Relaxed structures: TaZn2

In TaZn2, every Zn atom was replaced by Li, Al, Cd or Hg. Each began in the structure of TaZn2, and the atoms and the lattice relaxed within its symmetry.

TaAl2 (Cmmm), held on the lattice of TaZn2, relaxed in PBEsol (GPAW):
{"group": "Cmmm", "cell": {"a": 3.751, "b": 12.107, "c": 3.961}, "sites": [["Al", "2b", 0, 0.5, 0], ["Al", "2d", 0, 0, 0.5], ["Al", "4j", 0, 0.328, 0.5], ["Ta", "4i", 0, 0.1559, 0]]}
